Relaxed structures: Mn2Fe3Co3

In Mn2Fe3Co3, every Co atom was replaced by Ni, Pd or Pt. Each began in the structure of Mn2Fe3Co3, and the atoms and the lattice relaxed within its symmetry.

Mn2Fe3Co3 (R-3m), spin-polarized, relaxed in PBEsol (doubtful):
{"group": "R-3m", "cell": {"a": 2.427, "c": 47.846}, "sites": [["Co", "3a", 0, 0, 0], ["Co", "6c", 0, 0, 0.1245], ["Fe", "3b", 0, 0, 0.5], ["Fe", "6c", 0, 0, 0.3756], ["Mn", "6c", 0, 0, 0.2502]]}

Mn2Fe3Co3 (R-3m), spin-polarized, relaxed in r2SCAN (doubtful):
{"group": "R-3m", "cell": {"a": 2.624, "c": 48.716}, "sites": [["Co", "3a", 0, 0, 0], ["Co", "6c", 0, 0, 0.1268], ["Fe", "3b", 0, 0, 0.5], ["Fe", "6c", 0, 0, 0.374], ["Mn", "6c", 0, 0, 0.2486]]}

Mn2Fe3Ni3 (R-3m), spin-polarized, relaxed in r2SCAN (doubtful):
{"group": "R-3m", "cell": {"a": 2.613, "c": 48.829}, "sites": [["Fe", "3b", 0, 0, 0.5], ["Fe", "6c", 0, 0, 0.3743], ["Mn", "6c", 0, 0, 0.2489], ["Ni", "3a", 0, 0, 0], ["Ni", "6c", 0, 0, 0.1264]]}

Mn2Fe3Pd3 (R-3m), spin-polarized, not the ground state, relaxed in r2SCAN:
{"group": "R-3m", "cell": {"a": 2.756, "c": 51.155}, "sites": [["Fe", "3b", 0, 0, 0.5], ["Fe", "6c", 0, 0, 0.3751], ["Mn", "6c", 0, 0, 0.251], ["Pd", "3a", 0, 0, 0], ["Pd", "6c", 0, 0, 0.1255]]}

Mn2Fe3Pt3 (R-3m), spin-polarized, not the ground state, relaxed in r2SCAN:
{"group": "R-3m", "cell": {"a": 2.753, "c": 51.636}, "sites": [["Fe", "3b", 0, 0, 0.5], ["Fe", "6c", 0, 0, 0.3753], ["Mn", "6c", 0, 0, 0.2513], ["Pt", "3a", 0, 0, 0], ["Pt", "6c", 0, 0, 0.1253]]}

Mn2Fe3Pt3 (R-3m), held on the lattice of Mn2Fe3Co3, spin-polarized, relaxed in PBEsol:
{"group": "R-3m", "cell": {"a": 2.427, "c": 47.847}, "sites": [["Fe", "3b", 0, 0, 0.5], ["Fe", "6c", 0, 0, 0.3769], ["Mn", "6c", 0, 0, 0.2533], ["Pt", "3a", 0, 0, 0], ["Pt", "6c", 0, 0, 0.1236]]}

Mn2Fe3Pt3 (R-3m), held on the lattice of Mn2Fe3Co3, spin-polarized, relaxed in r2SCAN (doubtful):
{"group": "R-3m", "cell": {"a": 2.624, "c": 48.714}, "sites": [["Fe", "3b", 0, 0, 0.5], ["Fe", "6c", 0, 0, 0.3756], ["Mn", "6c", 0, 0, 0.2519], ["Pt", "3a", 0, 0, 0], ["Pt", "6c", 0, 0, 0.1246]]}
